Relaxed structures: LiGe2H3O5

In LiGe2H3O5, every Li atom was replaced by Na or K. Each began in the structure of LiGe2H3O5, and the atoms and the lattice relaxed within its symmetry.

LiGe2H3O5 (P1), relaxed in r2SCAN (our DFT code) (doubtful: two programs disagree under PBEsol):
11
Lattice="2.9157 -0.2742 0.6249 0.5517 6.2558 -0.1105 1.4115 0.97 7.7769" pbc="T T T"
H 1.569 2.278 0.689
H 2.343 0.964 0.817
O 1.44 1.313 0.806
O 1.749 4.102 0.759
Ge 1.409 4.429 2.369
O 2.633 3.395 3.394
H 2.526 2.369 3.487
Ge 1.258 6.411 3.839
O 2.338 0.955 3.858
O 3.789 5.655 6.02
Li 2.052 5.569 6.898

LiGe2H3O5 (P1), relaxed in PBEsol (our DFT code) (doubtful: two programs disagree under PBEsol):
11
Lattice="2.915 -0.2718 0.6273 0.5474 6.2554 -0.0666 1.4205 1.023 7.7914" pbc="T T T"
H 1.585 2.356 0.712
H 2.392 1.035 0.839
O 1.469 1.369 0.8
O 1.737 4.104 0.788
Ge 1.396 4.407 2.414
O 2.618 3.38 3.447
H 2.508 2.306 3.533
O 2.339 0.968 3.824
Ge 1.248 6.404 3.87
O 3.778 5.697 6.073
Li 2.043 5.631 6.95

LiGe2H3O5 (P1), relaxed in HSE06 (our DFT code):
11
Lattice="2.9173 -0.2741 0.6227 0.5423 6.3354 -0.0278 1.4187 1.0823 7.7698" pbc="T T T"
H 2.355 1.055 0.611
O 1.451 1.396 0.608
H 1.568 2.362 0.649
O 1.735 4.177 0.908
Ge 1.393 4.484 2.515
O 2.619 3.441 3.529
H 2.523 2.423 3.573
O 2.349 0.94 3.843
Ge 1.253 6.502 3.953
O 3.791 5.802 6.144
Li 2.054 5.744 7.027

LiGe2H3O5 (P1), relaxed in AM05 (SIESTA):
11
Lattice="2.9463 -0.2786 0.6287 0.5294 6.2829 -0.0117 1.4467 1.0888 7.7743" pbc="T T T"
H 2.411 1.063 0.71
O 1.477 1.391 0.653
H 1.589 2.392 0.689
O 1.745 4.124 0.883
Ge 1.384 4.396 2.529
H 2.522 2.237 3.597
O 2.618 3.373 3.587
O 2.397 0.956 3.702
Ge 1.251 6.44 3.918
O 3.816 5.874 6.169
Li 2.062 5.789 7.057

NaGe2H3O5 (P1), unstable to distortion according to a learned potential, relaxed in PBEsol (our DFT code):
11
Lattice="2.9893 -0.2948 0.6282 0.5514 6.0852 -0.3327 1.2988 0.6435 8.317" pbc="T T T"
H 1.588 2.148 0.596
O 1.752 3.898 0.746
O 1.478 1.169 0.788
H 2.327 0.945 1.224
Ge 1.366 4.067 2.38
O 2.64 3.04 3.353
H 2.511 1.95 3.59
Ge 1.207 6.045 3.829
O 2.352 0.706 3.926
O 3.82 5.514 6.062
Na 1.988 5.621 7.326

NaGe2H3O5 (P1), unstable to distortion according to a learned potential, relaxed in HSE06 (our DFT code):
11
Lattice="2.989 -0.2837 0.6442 0.5437 6.2429 -0.1273 1.3593 0.9355 8.3846" pbc="T T T"
O 1.495 1.314 0.772
H 1.579 2.29 0.781
H 2.4 1.01 0.909
O 1.726 4.064 1.013
Ge 1.38 4.342 2.624
O 2.648 3.304 3.615
H 2.545 2.286 3.714
O 2.371 0.832 4.029
Ge 1.234 6.348 4.066
O 3.843 5.701 6.285
Na 2 5.694 7.508

KGe2H3O5 (P1), unstable to distortion according to a learned potential, relaxed in PBEsol (our DFT code):
11
Lattice="3.0357 -0.2912 0.6355 0.5564 6.1592 -0.2378 1.2629 0.804 8.7697" pbc="T T T"
H 1.671 2.142 0.81
O 1.662 1.136 0.911
O 1.671 3.825 1.01
H 2.353 0.988 1.59
Ge 1.305 4.09 2.632
H 2.495 2.005 3.737
O 2.597 3.103 3.667
O 2.368 0.673 3.829
Ge 1.192 6.165 3.939
O 3.87 5.855 6.198
K 1.962 6.183 7.837

KGe2H3O5 (P1), unstable to distortion according to a learned potential, relaxed in HSE06 (our DFT code):
11
Lattice="3.0354 -0.2896 0.6444 0.5669 6.2023 -0.2552 1.2553 0.7936 8.9255" pbc="T T T"
H 1.674 2.144 0.802
O 1.681 1.16 0.883
O 1.658 3.883 1.079
H 2.405 1.005 1.499
Ge 1.307 4.153 2.687
O 2.601 3.142 3.697
H 2.498 2.119 3.8
O 2.346 0.662 4.008
Ge 1.191 6.211 4.037
O 3.865 5.789 6.29
K 1.948 6.105 7.937

KGe2H3O5 (P1), unstable to distortion according to a learned potential, relaxed in AM05 (SIESTA):
11
Lattice="3.0861 -0.2923 0.6353 0.5406 6.1549 -0.1322 1.3105 0.9434 8.7044" pbc="T T T"
H 1.714 2.182 0.83
O 1.698 1.164 0.899
O 1.712 3.852 1.069
H 2.299 1 1.67
Ge 1.314 4.094 2.703
O 2.429 0.689 3.687
H 2.536 1.969 3.737
O 2.631 3.115 3.764
Ge 1.201 6.19 3.985
O 3.94 6.01 6.255
K 2.021 6.417 7.896
